Relaxed structures: CoAg

In CoAg, every Co atom was replaced by Fe, Ni, Ru or Rh. Each began in the structure of CoAg, and the atoms and the lattice relaxed within its symmetry.

CoAg (Cmmm), spin-polarized, unstable to distortion according to a learned potential, relaxed in PBEsol (VASP):
{"group": "Cmmm", "cell": {"a": 2.789, "b": 4.41, "c": 4.507}, "sites": [["Ag", "2c", 0, 0.5, 0.5], ["Co", "2a", 0, 0, 0]]}

FeAg (Cmmm), spin-polarized, unstable to distortion according to a learned potential, relaxed in PBEsol (VASP):
{"group": "Cmmm", "cell": {"a": 3.046, "b": 4.249, "c": 4.413}, "sites": [["Ag", "2c", 0, 0.5, 0.5], ["Fe", "2a", 0, 0, 0]]}

RuAg (Cmmm), spin-polarized, unstable to distortion according to a learned potential, relaxed in PBEsol (VASP):
{"group": "Cmmm", "cell": {"a": 2.753, "b": 4.562, "c": 4.813}, "sites": [["Ag", "2c", 0, 0.5, 0.5], ["Ru", "2a", 0, 0, 0]]}

RhAg (Cmmm), unstable to distortion according to a learned potential, relaxed in PBEsol (VASP):
{"group": "Cmmm", "cell": {"a": 2.763, "b": 4.628, "c": 4.73}, "sites": [["Ag", "2c", 0, 0.5, 0.5], ["Rh", "2a", 0, 0, 0]]}

RuAg (Cmmm), held on the lattice of CoAg, relaxed in PBEsol (VASP):
{"group": "Cmmm", "cell": {"a": 2.79, "b": 4.409, "c": 4.506}, "sites": [["Ag", "2c", 0, 0.5, 0.5], ["Ru", "2a", 0, 0, 0]]}
